Crystal record: Bi2CrMnO6 (C2/c)

The starting structure is that of Bi2MnNiO6 (C2), with Ni replaced by Cr.

VASP relaxed the atoms and the lattice in PBE+U, with PBE PAW potentials (O, Cr_pv, Mn_pv, Bi), a 520 eV cutoff, Gaussian smearing of 0.05 eV, U = 3.7 eV on Cr d, U = 3.9 eV on Mn d and 5×5×3 k-points along the computed cell's own vectors. r2SCAN was run once at that geometry, with no U, from the same starting spins. Its potential for Cr has the 3p shell in the core. The spins are collinear and spin–orbit coupling is left out, so no moment has an orbital part. An atom's moment is the part within a sphere round it, so the atoms' moments needn't add up to the cell's. In a test, such moments on V to Ni lay typically 0.2 to 0.4 μB from measured ordered moments. In a test, a search of spin orders like the one below ended with antiparallel spins for three in four known antiferromagnets, and with parallel ones for seven in eight ferromagnets.

Computing times, on virtual CPUs of a shared Intel Xeon server
Method | k-points | Work | Runs | Total CPU time
PBE+U (VASP) | 5×5×3 | 1 cell of 20 atoms, relaxed | 4 | 84 min
r2SCAN (VASP) | 5×5×3 | 1 cell of 20 atoms, fixed geometry | 1 | 58 min
A total includes any relaxation, mostly from another method's geometry, and further runs for band edges, spin states, other properties or references, whose cells and meshes can differ.

The PBE+U formation energy is against the pure elements, each relaxed by the same method but with no U on Cr or Mn. It includes the fitted corrections of Wang et al. (2021) that the Materials Project uses: −0.687 eV for each O, −1.999 eV for each Cr and −1.668 eV for each Mn. In a test on known compounds, such values lay typically 0.05 eV per atom from measured enthalpies, and over 0.18 in one case of ten. It doesn't show whether the crystal is stable against other compounds.

Net spin moment of the 20-atom cell: PBE+U gives 14.00 μB, r2SCAN gives 14.00 μB
Formation energy: PBE+U gives −1.890 eV/atom
Volume: PBE+U gives 12.69 Å³ per atom

In PBE+U the state given has parallel spins, and a gap at the computed k-points. Its spins started with sizes of 4 μB on Cr and 5 μB on Mn. The crystal was first relaxed from a start with parallel spins, and two other patterns of signs were then tried at that geometry. The first state is the one given. The nearest other had antiparallel spins that don't cancel, with a net moment of 6.00 μB for this cell, and lay 15 meV per atom of Cr or Mn above it. An order that wasn't tried may lie lower. The relaxation kept the symmetry of the atoms and their starting spins. Any distortions of under 0.02 Å were then averaged out. The crystal started in the space group C2 and ended in C2/c.

The crystal is monoclinic (C2/c). Its 20-atom cell in POSCAR format:
Bi2CrMnO6
1.0
4.7477 -2.8752 -0.007
4.7477 2.8752 -0.007
-2.9789 0 9.2994
O Cr Mn Bi
12 2 2 4
Direct
0.8313 0.9872 0.1634
0.0128 0.1687 0.8366
0.673 0.5085 0.3366
0.4915 0.327 0.6634
0.1795 0.5228 0.3735
0.4772 0.8205 0.6265
0.9565 0.3462 0.5884
0.6538 0.0435 0.4116
0.8505 0.4522 0.0884
0.5478 0.1495 0.9116
0.0271 0.6752 0.8735
0.3248 0.9729 0.1265
0.9576 0.0424 0
0.5467 0.4533 0.5
0.7522 0.7478 0.25
0.2522 0.2478 0.75
0.8446 0.8863 0.6291
0.1137 0.1553 0.3709
0.6596 0.6094 0.8709
0.3906 0.3404 0.1291

Spin moments in μB, in the same order of atoms:
PBE+U: −0.04 −0.04 −0.04 −0.04 0.02 0.02 −0.03 −0.03 −0.03 −0.03 0.02 0.02 2.96 2.96 3.87 3.87 0.03 0.03 0.03 0.03
r2SCAN: −0.01 −0.01 −0.01 −0.01 0.04 0.04 0.00 0.00 0.00 0.00 0.04 0.04 2.90 2.90 3.75 3.75 0.03 0.03 0.03 0.03